Relaxed structures: K2Li2ThS4

In K2Li2ThS4, one K atom in 8 was replaced by Ca or Ba. All runs used one cell of 36 atoms, in which the atoms and the lattice relaxed.

K2Li2ThS4 (C2/m), relaxed in PBEsol:
{"group": "C2/m", "cell": {"a": 14.83, "b": 4.118, "c": 7.423, "beta": 110.42}, "sites": [["K", "4i", 0.1397, 0, 0.5655], ["Li", "4i", 0.1835, 0.5, 0.9893], ["S", "4i", 0.0185, 0.5, 0.7637], ["S", "4i", 0.1979, 0, 0.1705], ["Th", "2a", 0, 0, 0]]}

K2Li2ThS4 (C2/m), relaxed in r2SCAN+rVV10:
{"group": "C2/m", "cell": {"a": 14.904, "b": 4.131, "c": 7.466, "beta": 110.67}, "sites": [["K", "4i", 0.1392, 0, 0.5638], ["Li", "4i", 0.1844, 0.5, 0.9896], ["S", "4i", 0.0188, 0.5, 0.7625], ["S", "4i", 0.1987, 0, 0.1716], ["Th", "2a", 0, 0, 0]]}

Ca substituting for K in K2Li2ThS4 (C2/m), 1 in 8, spin-polarized, relaxed in r2SCAN:
36
Lattice="0 -8.1778 0 2.7121 -4.0889 -7.0013 12.2035 4.0889 6.8363" pbc="T T T"
Th 2.751 -8.178 -6.915
K 6.944 -10.242 -4.017
K 6.944 -6.113 -4.017
K 3.227 -8.178 -3.091
Ca 2.936 -4.089 -2.972
S 8.346 -8.178 -1.808
S 8.39 -4.089 -1.801
S 1.022 -6.033 -1.713
S 1.022 -2.145 -1.713
S 4.865 -6.028 -1.385
S 4.865 -2.15 -1.385
S 12.434 -8.178 -1.325
S 12.426 -4.089 -1.224
Li 10.226 -8.178 -0.233
Li 10.233 -4.089 -0.19
Li 4.638 -8.178 -0.093
Li 2.796 -6.114 -0.078
Th 7.438 -6.125 -0.135
Li 2.796 -2.064 -0.078
Th 7.438 -2.052 -0.135
Th 0.062 -8.178 -0.033
Li 12.173 -6.167 0.033
Li 4.669 -4.089 0.037
Li 12.173 -2.011 0.033
S 9.94 -6.143 1.072
S 9.94 -2.035 1.072
S 2.559 -4.089 1.221
S 2.543 0 1.184
S 6.483 0 1.504
S 14.102 -6.236 1.639
S 6.547 -4.089 1.558
S 14.102 -1.942 1.639
K 11.727 -4.089 2.907
K 11.542 0 2.965
K 7.989 -2.044 3.836
K 7.989 2.044 3.836

Ca substituting for K in K2Li2ThS4 (C2/m), 1 in 8, spin-polarized, relaxed in PBEsol:
36
Lattice="0 -8.1047 0 2.6505 -4.0524 -6.8934 12.1055 4.0524 6.8003" pbc="T T T"
Th 2.69 -8.105 -6.814
K 6.851 -10.149 -3.931
K 6.851 -6.061 -3.931
K 3.183 -8.105 -3.032
Ca 2.906 -4.052 -2.933
S 8.251 -8.105 -1.756
S 1.02 -5.983 -1.698
S 8.293 -4.052 -1.748
S 1.02 -2.121 -1.698
S 12.304 -8.105 -1.259
S 4.816 -5.973 -1.349
S 4.816 -2.132 -1.349
S 12.297 -4.052 -1.163
Li 10.106 -8.105 -0.185
Li 4.592 -8.105 -0.068
Li 2.757 -6.06 -0.055
Th 7.353 -6.071 -0.097
Li 10.111 -4.052 -0.143
Li 2.757 -2.045 -0.055
Th 7.353 -2.033 -0.097
Th 0.063 -8.105 -0.041
Li 12.052 -6.111 0.091
Li 4.623 -4.052 0.06
Li 12.052 -1.994 0.091
S 9.829 -6.089 1.11
S 9.829 -2.016 1.11
S 2.524 -4.052 1.232
S 2.5 0 1.214
S 6.411 0 1.53
S 6.479 -4.052 1.583
S 13.957 -6.176 1.686
S 13.957 -1.929 1.686
K 11.613 -4.052 2.911
K 11.444 0 2.966
K 7.922 -2.025 3.827
K 7.922 2.025 3.827

Ca substituting for K in K2Li2ThS4 (C2/m), 1 in 8, spin-polarized, relaxed in r2SCAN+rVV10:
36
Lattice="0 -8.1376 0 2.6746 -4.0688 -6.9335 12.1587 4.0688 6.818" pbc="T T T"
Th 2.711 -8.138 -6.858
K 6.902 -10.185 -3.95
K 6.902 -6.091 -3.95
K 3.197 -8.138 -3.062
Ca 2.971 -4.069 -2.992
S 8.307 -8.138 -1.777
S 8.346 -4.069 -1.771
S 1.034 -6.008 -1.709
S 1.034 -2.129 -1.709
S 4.833 -6.002 -1.364
S 4.833 -2.135 -1.364
S 12.357 -8.138 -1.298
S 12.353 -4.069 -1.2
Li 10.171 -8.138 -0.196
Li 10.176 -4.069 -0.155
Li 4.599 -8.138 -0.065
Th 7.395 -6.096 -0.105
Th 7.395 -2.042 -0.105
Th 0.055 -8.138 -0.049
Li 2.775 -6.084 -0.049
Li 2.775 -2.054 -0.049
Li 12.101 -6.135 0.062
Li 4.634 -4.069 0.054
Li 12.101 -2.003 0.062
S 9.887 -6.113 1.109
S 9.887 -2.025 1.109
S 2.54 -4.069 1.246
S 2.505 0 1.242
S 6.434 0 1.534
S 6.5 -4.069 1.586
S 14.01 -6.202 1.67
S 14.01 -1.935 1.67
K 11.675 -4.069 2.916
K 11.513 0 2.974
K 7.96 -2.03 3.824
K 7.96 2.03 3.824

Ca substituting for K in K2Li2ThS4 (C2/m), 1 in 8, spin-polarized, relaxed in HSE06:
36
Lattice="0 -8.1602 0 2.7255 -4.0801 -7.0237 12.187 4.0801 6.8285" pbc="T T T"
Th 2.77 -8.16 -6.932
K 6.915 -10.226 -4.053
K 6.915 -6.094 -4.053
K 3.23 -8.16 -3.093
Ca 2.856 -4.08 -2.984
S 8.341 -8.16 -1.816
S 8.386 -4.08 -1.807
S 1.002 -6.019 -1.72
S 1.002 -2.141 -1.72
S 4.883 -6.018 -1.392
S 4.883 -2.142 -1.392
S 12.434 -8.16 -1.326
S 12.425 -4.08 -1.223
Li 10.226 -8.16 -0.248
Th 7.439 -6.113 -0.15
Li 10.232 -4.08 -0.202
Th 7.439 -2.048 -0.15
Li 4.65 -8.16 -0.115
Li 2.798 -6.1 -0.114
Li 2.798 -2.06 -0.114
Th 0.069 -8.16 -0.024
Li 12.181 -6.156 0.028
Li 4.675 -4.08 0.013
Li 12.181 -2.004 0.028
S 9.933 -6.13 1.049
S 9.933 -2.03 1.049
S 2.564 0 1.126
S 2.568 -4.08 1.188
S 6.556 -4.08 1.532
S 6.495 0 1.48
S 14.119 -6.224 1.624
S 14.119 -1.936 1.624
K 11.731 -4.08 2.89
K 11.494 0 2.959
K 7.998 -2.044 3.847
K 7.998 2.044 3.847

Ba substituting for K in K2Li2ThS4 (C2/m), 1 in 8, spin-polarized, relaxed in r2SCAN:
36
Lattice="0 -8.2356 0 2.6751 -4.1178 -7.0514 12.3057 4.1178 6.9908" pbc="T T T"
Th 2.686 -8.236 -7.026
K 6.99 -10.28 -3.992
K 6.99 -6.191 -3.992
K 3.213 -8.236 -3.097
Ba 3.12 -4.118 -3.101
S 8.387 -8.236 -1.726
S 0.995 -6.142 -1.707
S 8.399 -4.118 -1.726
S 0.995 -2.094 -1.707
S 12.463 -8.236 -1.271
S 4.926 -6.142 -1.245
S 12.472 -4.118 -1.226
S 4.926 -2.094 -1.245
Li 10.276 -8.236 -0.155
Li 10.281 -4.118 -0.139
Li 2.777 -6.177 -0.023
Th 7.493 -6.174 -0.045
Li 12.206 -6.187 0.049
Li 2.777 -2.058 -0.023
Th 7.493 -2.061 -0.045
Li 12.206 -2.049 0.049
Li 4.675 0 0.047
Li 4.7 -4.118 0.116
S 10.002 -6.179 1.138
S 10.002 -2.056 1.138
S 2.533 -4.118 1.234
S 2.5 0 1.265
S 14.093 -6.216 1.65
S 6.589 -4.118 1.639
S 14.093 -2.02 1.65
S 6.554 0 1.614
K 11.791 -4.118 2.995
K 11.632 0 3.029
K 8.054 -2.06 3.931
K 8.054 2.06 3.931
Th 12.313 -4.118 6.924

Ba substituting for K in K2Li2ThS4 (C2/m), 1 in 8, spin-polarized, relaxed in PBEsol:
36
Lattice="0 -8.1598 0 2.6255 -4.0799 -6.9482 12.1951 4.0799 6.933" pbc="T T T"
Th 2.64 -8.16 -6.922
K 6.896 -10.189 -3.921
K 6.896 -6.131 -3.921
K 3.173 -8.16 -3.041
Ba 3.072 -4.08 -3.045
S 8.29 -8.16 -1.69
S 0.986 -6.084 -1.693
S 8.304 -4.08 -1.688
S 0.986 -2.076 -1.693
S 12.334 -8.16 -1.223
S 4.874 -6.08 -1.226
S 12.343 -4.08 -1.177
S 4.874 -2.079 -1.226
Li 10.155 -8.16 -0.124
Li 10.16 -4.08 -0.107
Li 2.741 -6.119 -0.016
Th 7.408 -6.117 -0.023
Li 2.741 -2.04 -0.016
Th 7.408 -2.042 -0.023
Li 12.086 -6.131 0.091
Li 4.655 -4.08 0.125
Li 12.086 -2.028 0.091
Li 4.631 0 0.054
S 9.891 -6.123 1.161
S 2.502 -4.08 1.236
S 9.891 -2.037 1.161
S 2.469 0 1.265
S 6.522 -4.08 1.648
S 6.484 0 1.622
S 13.954 -6.162 1.683
S 13.954 -1.998 1.683
K 11.673 -4.08 2.984
K 11.521 0 3.015
K 7.98 -2.041 3.909
K 7.98 2.041 3.909
Th 12.207 -4.08 6.867

Ba substituting for K in K2Li2ThS4 (C2/m), 1 in 8, spin-polarized, relaxed in r2SCAN+rVV10:
36
Lattice="0 -8.1933 0 2.6562 -4.0966 -6.9955 12.2487 4.0966 6.9467" pbc="T T T"
Th 2.665 -8.193 -6.972
K 6.953 -10.227 -3.952
K 6.953 -6.16 -3.952
K 3.194 -8.193 -3.076
Ba 3.109 -4.097 -3.078
S 8.351 -8.193 -1.719
S 0.993 -6.112 -1.707
S 8.36 -4.097 -1.719
S 0.993 -2.081 -1.707
S 12.395 -8.193 -1.27
S 4.901 -6.112 -1.242
S 12.405 -4.097 -1.226
S 4.901 -2.081 -1.242
Li 10.226 -8.193 -0.144
Li 10.231 -4.097 -0.129
Li 2.764 -6.146 -0.019
Th 7.456 -6.143 -0.036
Th 7.456 -2.05 -0.036
Li 2.764 -2.047 -0.019
Li 12.141 -6.155 0.053
Li 4.676 -4.097 0.121
Li 12.141 -2.038 0.053
Li 4.651 0 0.051
S 9.956 -6.147 1.153
S 2.522 -4.097 1.241
S 9.956 -2.046 1.153
S 2.49 0 1.27
S 6.55 -4.097 1.649
S 6.515 0 1.625
S 14.01 -6.182 1.657
S 14.01 -2.011 1.657
K 11.732 -4.097 2.986
K 11.587 0 3.018
K 8.015 -2.047 3.902
K 8.015 2.047 3.902
Th 12.253 -4.097 6.878

Ba substituting for K in K2Li2ThS4 (C2/m), 1 in 8, spin-polarized, relaxed in HSE06:
36
Lattice="0 -8.2164 0 2.6711 -4.1082 -7.0648 12.2855 4.1082 7.0035" pbc="T T T"
Th 2.69 -8.216 -7.038
K 6.946 -10.257 -4.013
K 6.946 -6.176 -4.013
K 3.201 -8.216 -3.101
Ba 3.074 -4.108 -3.11
S 8.367 -8.216 -1.714
S 0.988 -6.128 -1.708
S 8.382 -4.108 -1.713
S 0.988 -2.089 -1.708
S 12.444 -8.216 -1.248
S 4.926 -6.124 -1.246
S 12.454 -4.108 -1.209
S 4.926 -2.092 -1.246
Li 10.259 -8.216 -0.148
Li 10.265 -4.108 -0.131
Li 2.77 -6.162 -0.036
Th 7.477 -6.16 -0.048
Li 2.77 -2.055 -0.036
Th 7.477 -2.057 -0.048
Li 4.665 0 0.032
Li 12.197 -6.173 0.064
Li 4.689 -4.108 0.1
Li 12.197 -2.044 0.064
S 9.975 -6.165 1.134
S 9.975 -2.051 1.134
S 2.534 -4.108 1.22
S 2.5 0 1.25
S 6.581 -4.108 1.623
S 6.546 0 1.595
S 14.085 -6.201 1.657
S 14.085 -2.015 1.657
K 11.791 -4.108 2.999
K 11.601 0 3.033
K 8.075 -2.059 3.952
K 8.075 2.059 3.952
Th 12.3 -4.108 6.945
